Trigonal SrSn2N2 from first principles

This crystal was modelled from CaSn2N2 (R-3m) by replacing Ca by Sr.

How was it computed?
r2SCAN+D3(BJ): meta-GGA DFT (VASP), gave the structure
HSE06+D3(BJ): hybrid DFT (VASP), at the r2SCAN+D3(BJ) geometry

Computing times, on virtual CPUs of a shared Intel Xeon server
Method | k-points | One run
r2SCAN+D3(BJ) (VASP) | 8×8×8 | 2.5 min on 1 CPU
r2SCAN+rVV10 (VASP) | 8×8×8 | 5.4 min on 1 CPU
r2SCANh (VASP) | 4×4×4 | 7.1 min on 2 CPUs
HSE06+D3(BJ) (VASP) | 4×4×4 | 8.6 min on 2 CPUs
One run is the wall time to compute the 5-atom cell from scratch, at fixed geometry with those k-points, plus any analysis of its bands, orbitals and charges, which differs between methods.

A mobility here is the drift mobility that phonons alone allow, with no impurities, defects or alloy disorder; a Hall mobility can be 0.6 to 2 times that. It is from the Boltzmann equation at the r2SCAN+D3(BJ) geometry, with bands fitted to a separate HSE06 run and spin–orbit coupling added. The phonons and couplings are PBEsol's, as the program for them takes no meta-GGA. The phonons are adjusted to match the speeds of sound and zone-centre vibrations of r2SCAN+D3(BJ) (VASP), and PBEsol's permittivity is lowered by a rule tuned to measured ones. In tests with r2SCAN the mobility was 0.7 to 1.2 times the highest measured one for the purest crystals (Si, Ge, GaAs and InP). Across 33 crystals this ratio was typically 1.3, as it was with PBEsol, and between 0.8 and 5 in four cases out of five. A change of under about 10% can be numerical. For electrons and holes, two kinds of valley lie so close in energy that HSE06's usual error could change the mobility greatly.

Where are the atoms?
The crystal is trigonal (R-3m). Its primitive cell in fractional coordinates:
a, b, c = 3.439, 3.439, 9.635 Å; α, β, γ = 100.28°, 100.28°, 60°
N 0.393 0.393 0.1791
N 0.607 0.607 0.8209
Sr 0 0 0
Sn 0.2308 0.2308 0.6924
Sn 0.7692 0.7692 0.3076

What does the calculation predict?
Property | r2SCAN+D3(BJ) | HSE06+D3(BJ)
Band gap (eV) | 1.18 | 1.57
Formation energy (eV/atom) | −0.352 | n/a
Volume per atom (Å³) | 19.31 | n/a
Electron mobility at 300 K (mean over directions), in cm²/(V s) | 121 | n/a

In r2SCAN+D3(BJ) the valence edge is mainly N p. Local-orbital LDA in the program SIESTA disagrees on the band gap, giving 0.27 eV. VdW-DF2 in the program VASP disagrees on the volume per atom, giving 22.13 Å³.

What is known of its stability?
At 0 K, r2SCAN+D3(BJ) finds no imaginary vibration at the zone centre.